Relaxed structures: Cu7Ag

In Cu7Ag, every Cu atom was replaced by Ni, Pt or Au. Each began in the structure of Cu7Ag, and the atoms and the lattice relaxed within its symmetry.

Cu7Ag (Fm-3m), relaxed in r2SCAN+rVV10:
{"group": "Fm-3m", "cell": {"a": 7.282}, "sites": [["Ag", "4b", 0, 0, 0.5], ["Cu", "4a", 0, 0, 0], ["Cu", "24d", 0, 0.25, 0.25]]}

Ni7Ag (Fm-3m), spin-polarized, relaxed in r2SCAN:
{"group": "Fm-3m", "cell": {"a": 7.139}, "sites": [["Ag", "4b", 0, 0, 0.5], ["Ni", "4a", 0, 0, 0], ["Ni", "24d", 0, 0.25, 0.25]]}

Ni7Ag (Fm-3m), spin-polarized, relaxed in r2SCAN+rVV10:
{"group": "Fm-3m", "cell": {"a": 7.112}, "sites": [["Ag", "4b", 0, 0, 0.5], ["Ni", "4a", 0, 0, 0], ["Ni", "24d", 0, 0.25, 0.25]]}

Ni7Ag (Fm-3m), spin-polarized, relaxed in HSE06 (doubtful):
{"group": "Fm-3m", "cell": {"a": 7.315}, "sites": [["Ag", "4b", 0, 0, 0.5], ["Ni", "4a", 0, 0, 0], ["Ni", "24d", 0, 0.25, 0.25]]}

Au7Ag (Fm-3m), relaxed in r2SCAN:
{"group": "Fm-3m", "cell": {"a": 8.241}, "sites": [["Ag", "4b", 0, 0, 0.5], ["Au", "4a", 0, 0, 0], ["Au", "24d", 0, 0.25, 0.25]]}

Au7Ag (Fm-3m), relaxed in PBEsol:
{"group": "Fm-3m", "cell": {"a": 8.157}, "sites": [["Ag", "4b", 0, 0, 0.5], ["Au", "4a", 0, 0, 0], ["Au", "24d", 0, 0.25, 0.25]]}

Au7Ag (Fm-3m), relaxed in r2SCAN+rVV10:
{"group": "Fm-3m", "cell": {"a": 8.192}, "sites": [["Ag", "4b", 0, 0, 0.5], ["Au", "4a", 0, 0, 0], ["Au", "24d", 0, 0.25, 0.25]]}

Au7Ag (Fm-3m), relaxed in HSE06:
{"group": "Fm-3m", "cell": {"a": 8.251}, "sites": [["Ag", "4b", 0, 0, 0.5], ["Au", "4a", 0, 0, 0], ["Au", "24d", 0, 0.25, 0.25]]}

Ni7Ag (Fm-3m), held on the lattice of Cu7Ag, spin-polarized, relaxed in r2SCAN:
{"group": "Fm-3m", "cell": {"a": 7.316}, "sites": [["Ag", "4b", 0, 0, 0.5], ["Ni", "4a", 0, 0, 0], ["Ni", "24d", 0, 0.25, 0.25]]}

Ni7Ag (Fm-3m), held on the lattice of Cu7Ag, spin-polarized, relaxed in PBEsol:
{"group": "Fm-3m", "cell": {"a": 7.281}, "sites": [["Ag", "4b", 0, 0, 0.5], ["Ni", "4a", 0, 0, 0], ["Ni", "24d", 0, 0.25, 0.25]]}

Ni7Ag (Fm-3m), held on the lattice of Cu7Ag, spin-polarized, relaxed in r2SCAN+rVV10:
{"group": "Fm-3m", "cell": {"a": 7.283}, "sites": [["Ag", "4b", 0, 0, 0.5], ["Ni", "4a", 0, 0, 0], ["Ni", "24d", 0, 0.25, 0.25]]}

Ni7Ag (Fm-3m), held on the lattice of Cu7Ag, spin-polarized, relaxed in HSE06:
{"group": "Fm-3m", "cell": {"a": 7.419}, "sites": [["Ag", "4b", 0, 0, 0.5], ["Ni", "4a", 0, 0, 0], ["Ni", "24d", 0, 0.25, 0.25]]}
